Relaxed structures: Mg2PN3

In Mg2PN3, one P atom in 12 was replaced by Sn or Sb. All runs used one cell of 72 atoms, in which the atoms and the lattice relaxed.

Mg2PN3 (Cmc21), relaxed in r2SCAN+rVV10:
{"group": "Cmc2_1", "cell": {"a": 9.713, "b": 5.647, "c": 4.694}, "sites": [["Mg", "8b", 0.1634, 0.1662, 0.5018], ["N", "4a", 0, 0.3899, 0.6235], ["N", "8b", 0.1406, 0.1967, 0.0504], ["P", "4a", 0, 0.3379, 0.9785]]}

Sn substituting for P in Mg2PN3 (Cmc21), 1 in 12, relaxed in r2SCAN:
72
Lattice="0 0.0018 -9.5222 -9.7894 0 0 4.8947 8.5285 -0.0016" pbc="T T T"
Mg -1.66 6.592 -9.476
Mg 1.66 6.592 -9.476
N -6.284 1.773 -9.162
N -3.505 1.773 -9.162
N -1.369 4.517 -9.233
N 1.369 4.517 -9.233
N -3.553 7.431 -9.224
N 3.553 7.431 -9.224
N 0 7.946 -8.984
N 0 2.191 -8.915
N -4.895 5.065 -8.908
P 0 7.634 -7.311
P 0 1.916 -7.238
P -4.895 4.781 -7.229
Mg -6.506 1.928 -7.101
Mg -3.283 1.928 -7.101
Mg -1.593 4.73 -7.142
Mg 1.593 4.73 -7.142
Mg -3.303 7.603 -7.135
Mg 3.303 7.603 -7.135
N -1.373 6.811 -6.982
N 1.373 6.811 -6.982
N -8.425 1.129 -6.877
N -1.365 1.129 -6.877
N -6.264 3.998 -6.867
N -3.525 3.998 -6.867
N -4.895 0.655 -6.634
N 0 3.457 -6.541
N -4.895 6.319 -6.545
P -4.895 0.881 -4.954
P 0 3.755 -4.871
P -4.895 6.615 -4.88
Mg -8.192 0.952 -4.769
Mg -1.597 0.952 -4.769
Mg -6.478 3.797 -4.765
Mg -3.311 3.797 -4.765
Mg -1.617 6.622 -4.828
Mg 1.617 6.622 -4.828
N -6.259 1.712 -4.583
N -3.531 1.712 -4.583
N -3.531 7.425 -4.555
N 3.531 7.425 -4.555
N -1.371 4.555 -4.538
N 1.371 4.555 -4.538
N 0 7.862 -4.412
N 0 2.227 -4.153
N -4.895 5.088 -4.15
Mg -6.492 1.924 -2.451
Mg -3.297 1.924 -2.451
P 0 1.928 -2.474
P -4.895 4.766 -2.471
Mg -1.637 4.677 -2.393
Mg 1.637 4.677 -2.393
Mg -3.366 7.574 -2.411
Sn 0 7.572 -2.384
Mg 3.366 7.574 -2.411
N -6.25 3.943 -2.15
N -3.539 3.943 -2.15
N -8.415 1.127 -2.146
N -1.375 1.127 -2.146
N -1.686 6.622 -2.032
N 1.686 6.622 -2.032
N 0 3.456 -1.763
N -4.895 0.933 -1.693
N -4.895 6.294 -1.745
P -4.895 1.038 -0.052
P 0 3.738 -0.075
P -4.895 6.613 -0.072
Mg -8.163 0.95 -0.002
Mg -1.627 0.95 -0.002
Mg -6.495 3.787 -0.007
Mg -3.295 3.787 -0.007

Sb substituting for P in Mg2PN3 (Cmc21), 1 in 12, relaxed in r2SCAN:
72
Lattice="0 -0.0029 -9.5367 -9.7703 0 0 4.8851 8.5079 0.0025" pbc="T T T"
Mg -1.657 6.575 -9.458
Mg 1.657 6.575 -9.458
N -1.37 4.511 -9.256
N 1.37 4.511 -9.256
N -6.271 1.758 -9.203
N -3.5 1.758 -9.203
N -3.535 7.406 -9.247
N 3.535 7.406 -9.247
N 0 7.915 -8.991
N 0 2.186 -8.925
N -4.885 5.05 -8.916
P 0 7.605 -7.315
P 0 1.911 -7.245
Mg -1.591 4.703 -7.165
Mg 1.591 4.703 -7.165
P -4.885 4.763 -7.237
Mg -3.307 7.585 -7.161
Mg 3.307 7.585 -7.161
Mg -6.498 1.917 -7.133
Mg -3.273 1.917 -7.133
N -1.373 6.789 -6.991
N 1.373 6.789 -6.991
N -8.404 1.125 -6.885
N -1.366 1.125 -6.885
N -6.254 3.976 -6.878
N -3.516 3.976 -6.878
N -4.885 0.642 -6.624
N 0 3.452 -6.543
N -4.885 6.301 -6.544
P -4.885 0.901 -4.952
P 0 3.748 -4.87
P -4.885 6.593 -4.875
Mg -1.631 6.589 -4.88
Mg 1.631 6.589 -4.88
Mg -8.181 0.944 -4.785
Mg -1.589 0.944 -4.785
Mg -6.468 3.785 -4.781
Mg -3.302 3.785 -4.781
N -6.249 1.699 -4.563
N -3.521 1.699 -4.563
N -1.371 4.549 -4.529
N 1.371 4.549 -4.529
N -3.518 7.396 -4.54
N 3.518 7.396 -4.54
N 0 7.831 -4.382
N 0 2.217 -4.156
N -4.885 5.061 -4.152
P 0 1.923 -2.477
P -4.885 4.757 -2.471
Mg -6.496 1.933 -2.44
Mg -3.275 1.933 -2.44
Mg -1.63 4.664 -2.395
Mg 1.63 4.664 -2.395
Mg -3.358 7.559 -2.405
Sb 0 7.558 -2.41
Mg 3.358 7.559 -2.405
N -8.398 1.121 -2.143
N -1.372 1.121 -2.143
N -6.243 3.941 -2.139
N -3.528 3.941 -2.139
N -1.626 6.638 -2.021
N 1.626 6.638 -2.021
N 0 3.452 -1.765
N -4.885 0.88 -1.712
N -4.885 6.284 -1.749
P 0 3.733 -0.075
P -4.885 6.602 -0.067
Mg -8.16 0.949 -0.002
Mg -1.611 0.949 -0.002
P -4.885 1.021 -0.039
Mg -6.478 3.786 -0.004
Mg -3.292 3.786 -0.004

Sb substituting for P in Mg2PN3 (Cmc21), 1 in 12, relaxed in PBEsol:
72
Lattice="0 -0.0019 -9.5442 -9.7836 0 0 4.8918 8.5266 0.0017" pbc="T T T"
Mg -1.658 6.59 -9.466
Mg 1.658 6.59 -9.466
N -1.375 4.524 -9.263
N 1.375 4.524 -9.263
N -3.536 7.426 -9.255
N 3.536 7.426 -9.255
N -6.282 1.766 -9.21
N -3.501 1.766 -9.21
N 0 7.933 -9.001
N 0 2.191 -8.933
N -4.892 5.061 -8.925
P 0 7.621 -7.32
P 0 1.914 -7.249
Mg -1.593 4.714 -7.172
Mg 1.593 4.714 -7.172
P -4.892 4.774 -7.242
Mg -3.311 7.603 -7.168
Mg 3.311 7.603 -7.168
Mg -6.506 1.924 -7.14
Mg -3.277 1.924 -7.14
N -1.378 6.802 -6.995
N 1.378 6.802 -6.995
N -8.412 1.126 -6.889
N -1.372 1.126 -6.889
N -6.265 3.984 -6.882
N -3.518 3.984 -6.882
N -4.892 0.645 -6.631
N 0 3.461 -6.551
N -4.892 6.317 -6.551
P -4.892 0.904 -4.954
P 0 3.756 -4.874
P -4.892 6.608 -4.878
Mg -1.634 6.602 -4.882
Mg 1.634 6.602 -4.882
Mg -8.193 0.946 -4.789
Mg -1.59 0.946 -4.789
Mg -6.476 3.793 -4.785
Mg -3.308 3.793 -4.785
N -6.261 1.705 -4.566
N -3.522 1.705 -4.566
N -1.376 4.559 -4.533
N 1.376 4.559 -4.533
N -3.52 7.416 -4.543
N 3.52 7.416 -4.543
N 0 7.847 -4.392
N 0 2.222 -4.159
N -4.892 5.073 -4.157
P 0 1.925 -2.477
P -4.892 4.768 -2.473
Mg -6.505 1.938 -2.443
Mg -3.278 1.938 -2.443
Mg -1.629 4.673 -2.399
Mg 1.629 4.673 -2.399
Mg -3.364 7.578 -2.408
Sb 0 7.573 -2.412
Mg 3.364 7.578 -2.408
N -8.405 1.122 -2.143
N -1.378 1.122 -2.143
N -6.255 3.949 -2.141
N -3.529 3.949 -2.141
N -1.631 6.65 -2.023
N 1.631 6.65 -2.023
N 0 3.459 -1.769
N -4.892 6.299 -1.751
N -4.892 0.887 -1.716
P 0 3.741 -0.075
P -4.892 6.617 -0.066
Mg -8.17 0.95 -0.004
P -4.892 1.022 -0.038
Mg -1.613 0.95 -0.004
Mg -6.486 3.795 -0.007
Mg -3.297 3.795 -0.007

Sb substituting for P in Mg2PN3 (Cmc21), 1 in 12, relaxed in r2SCAN+rVV10:
72
Lattice="0 0.0006 -9.5096 -9.7613 0 0 4.8807 8.4992 -0.0005" pbc="T T T"
Mg -8.151 0.948 -9.508
Mg -1.61 0.948 -9.508
Mg -1.656 6.572 -9.43
Mg 1.656 6.572 -9.43
N -6.265 1.761 -9.179
N -3.496 1.761 -9.179
N -1.369 4.511 -9.232
N 1.369 4.511 -9.232
N -3.531 7.403 -9.224
N 3.531 7.403 -9.224
N 0 7.91 -8.974
N 0 2.186 -8.905
N -4.881 5.048 -8.897
P 0 7.598 -7.299
P 0 1.911 -7.226
P -4.881 4.76 -7.22
Mg -6.492 1.918 -7.11
Mg -3.269 1.918 -7.11
Mg -1.591 4.701 -7.143
Mg 1.591 4.701 -7.143
Mg -3.303 7.579 -7.139
Mg 3.303 7.579 -7.139
N -1.373 6.782 -6.972
N 1.373 6.782 -6.972
N -8.395 1.126 -6.867
N -1.366 1.126 -6.867
N -6.249 3.973 -6.86
N -3.512 3.973 -6.86
N -4.881 0.644 -6.608
N 0 3.453 -6.53
N -4.881 6.298 -6.532
P -4.881 0.9 -4.937
P 0 3.745 -4.859
P -4.881 6.589 -4.866
Mg -1.63 6.584 -4.862
Mg 1.63 6.584 -4.862
Mg -8.173 0.945 -4.768
Mg -1.588 0.945 -4.768
Mg -6.462 3.783 -4.764
Mg -3.299 3.783 -4.764
N -6.245 1.7 -4.553
N -3.517 1.7 -4.553
N -1.371 4.546 -4.519
N 1.371 4.546 -4.519
N -3.514 7.392 -4.531
N 3.514 7.392 -4.531
N 0 7.824 -4.375
N 0 2.215 -4.148
N -4.881 5.059 -4.147
P 0 1.919 -2.472
P -4.881 4.752 -2.468
Mg -6.491 1.932 -2.432
Mg -3.27 1.932 -2.432
Mg -1.628 4.659 -2.387
Mg 1.628 4.659 -2.387
Sb 0 7.548 -2.405
Mg -3.355 7.554 -2.397
Mg 3.355 7.554 -2.397
N -8.388 1.12 -2.137
N -1.373 1.12 -2.137
N -6.239 3.938 -2.135
N -3.523 3.938 -2.135
N -1.627 6.63 -2.019
N 1.627 6.63 -2.019
N 0 3.449 -1.766
N -4.881 6.28 -1.75
N -4.881 0.883 -1.714
P 0 3.729 -0.077
P -4.881 6.595 -0.071
P -4.881 1.019 -0.043
Mg -6.473 3.783 -0.002
Mg -3.289 3.783 -0.002
